HgMnAl4Se8 (F-43m)

HgMnAl4Se8 was derived from HgFeAl4S8 (F-43m; itself made from FeCr2S4 by substitution) by replacing S by Se, then replacing Fe by Mn.

PBEsol: plane-wave DFT (VASP), gave the structure
HSE06: hybrid DFT (VASP), at the PBEsol geometry
PET-OMat-S: machine-learned potential, relaxed for itself

Computing times, on virtual CPUs of a shared server
Method | k-points | One run
PBEsol (VASP) | 5×5×5 | 3.2 min on 2 CPUs
HSE06 (VASP) | 3×3×3 | 4.1 min on 16 CPUs
PET-OMat-S | n/a | under 1 s on 1 CPU
One run is the wall time to compute the 14-atom cell from scratch, at fixed geometry with those k-points, plus any analysis of its bands, orbitals and charges, which differs between methods.

The HSE06 k-mesh misses a band edge, which was reached by a step of 0.15 eV along the PBEsol bands. Spin-orbit coupling is left out of the properties listed below, though the crystal holds Hg. The formation energy's elemental references include antiferromagnetic fcc Mn. Bulk HgMnAl4Se8 was computed with parallel spins. At its relaxed geometry under PBEsol, one antiparallel start ends about 35 meV per magnetic atom lower, so the moment, gap and stability given are not the ground state's.

The crystal is cubic (F-43m). Its primitive cell in extended XYZ format, in Å:
14
Lattice="-3.7967 -3.7967 5.3693 0 -7.5933 0 3.7967 -3.7967 5.3693" pbc="T T T"
Al 1.886 -11.39 6.72
Al 0 -13.276 9.388
Al 0 -9.504 9.388
Al -1.886 -11.39 6.72
Se -2.113 -3.797 4.179
Se 0 -9.638 6.815
Se 0 -5.548 6.815
Se -2.045 -7.593 3.923
Se 0 -5.909 1.191
Se 2.113 -3.797 4.179
Se 2.045 -7.593 3.923
Se 0 -1.684 1.191
Mn 0 -7.593 5.369
Hg 0 -3.797 2.685

Property | PBEsol | HSE06 | PET-OMat-S
Band gap (eV) | 0.61 | 1.77 | n/a
Formation energy (eV/atom) | −0.682 | n/a | −0.680
Spin moment per atom (μB) | 0.36 | 0.36 | n/a
Volume per atom (Å³) | 22.11 | n/a | 23.07

In PBEsol the valence edge is mainly Se p; the conduction edge is mainly Hg s and Se s.

At 0 K, PET-OMat-S finds no imaginary vibration at the zone centre.